Relaxed structures: SrNiAl2

In SrNiAl2, every Ni atom was replaced by Fe, Co or Ru. Each began in the structure of SrNiAl2, and the atoms and the lattice relaxed within its symmetry.

SrNiAl2 (Cmcm), relaxed in PBEsol:
{"group": "Cmcm", "cell": {"a": 4.072, "b": 11.149, "c": 7.126}, "sites": [["Al", "8f", 0, 0.3181, 0.5616], ["Ni", "4c", 0, 0.2232, 0.25], ["Sr", "4c", 0, 0.0442, 0.75]]}

SrNiAl2 (Cmcm), relaxed in HSE06:
{"group": "Cmcm", "cell": {"a": 4.124, "b": 11.251, "c": 7.186}, "sites": [["Al", "8f", 0, 0.3126, 0.5631], ["Ni", "4c", 0, 0.2239, 0.25], ["Sr", "4c", 0, 0.0408, 0.75]]}

SrFeAl2 (Cmcm), spin-polarized, not the ground state, relaxed in PBEsol:
{"group": "Cmcm", "cell": {"a": 4.064, "b": 11.172, "c": 7.22}, "sites": [["Al", "8f", 0, 0.3198, 0.5632], ["Fe", "4c", 0, 0.2241, 0.25], ["Sr", "4c", 0, 0.047, 0.75]]}

SrFeAl2 (Cmcm), spin-polarized, not the ground state, relaxed in HSE06 (doubtful):
{"group": "Cmcm", "cell": {"a": 4.197, "b": 11.904, "c": 7.33}, "sites": [["Al", "8f", 0, 0.3251, 0.5601], ["Fe", "4c", 0, 0.2195, 0.25], ["Sr", "4c", 0, 0.053, 0.75]]}

SrCoAl2 (Cmcm), relaxed in PBEsol:
{"group": "Cmcm", "cell": {"a": 4.061, "b": 11.178, "c": 7.09}, "sites": [["Al", "8f", 0, 0.3157, 0.5623], ["Co", "4c", 0, 0.2203, 0.25], ["Sr", "4c", 0, 0.0455, 0.75]]}

SrCoAl2 (Cmcm), relaxed in HSE06:
{"group": "Cmcm", "cell": {"a": 4.101, "b": 11.332, "c": 7.092}, "sites": [["Al", "8f", 0, 0.3105, 0.5645], ["Co", "4c", 0, 0.2195, 0.25], ["Sr", "4c", 0, 0.0433, 0.75]]}

SrRuAl2 (Cmcm), relaxed in PBEsol:
{"group": "Cmcm", "cell": {"a": 4.14, "b": 11.405, "c": 7.231}, "sites": [["Al", "8f", 0, 0.3225, 0.5606], ["Ru", "4c", 0, 0.2178, 0.25], ["Sr", "4c", 0, 0.0514, 0.75]]}

SrRuAl2 (Cmcm), relaxed in HSE06:
{"group": "Cmcm", "cell": {"a": 4.183, "b": 11.616, "c": 7.265}, "sites": [["Al", "8f", 0, 0.3157, 0.5639], ["Ru", "4c", 0, 0.2218, 0.25], ["Sr", "4c", 0, 0.0492, 0.75]]}

SrRuAl2 (Cmcm), held on the lattice of SrNiAl2, relaxed in r2SCAN:
{"group": "Cmcm", "cell": {"a": 4.104, "b": 11.368, "c": 7.15}, "sites": [["Al", "8f", 0, 0.3229, 0.5603], ["Ru", "4c", 0, 0.2171, 0.25], ["Sr", "4c", 0, 0.0508, 0.75]]}

SrRuAl2 (Cmcm), held on the lattice of SrNiAl2, relaxed in PBEsol:
{"group": "Cmcm", "cell": {"a": 4.072, "b": 11.149, "c": 7.126}, "sites": [["Al", "8f", 0, 0.3281, 0.5581], ["Ru", "4c", 0, 0.2157, 0.25], ["Sr", "4c", 0, 0.0525, 0.75]]}

SrRuAl2 (Cmcm), held on the lattice of SrNiAl2, relaxed in HSE06:
{"group": "Cmcm", "cell": {"a": 4.123, "b": 11.251, "c": 7.189}, "sites": [["Al", "8f", 0, 0.322, 0.5613], ["Ru", "4c", 0, 0.2182, 0.25], ["Sr", "4c", 0, 0.0503, 0.75]]}
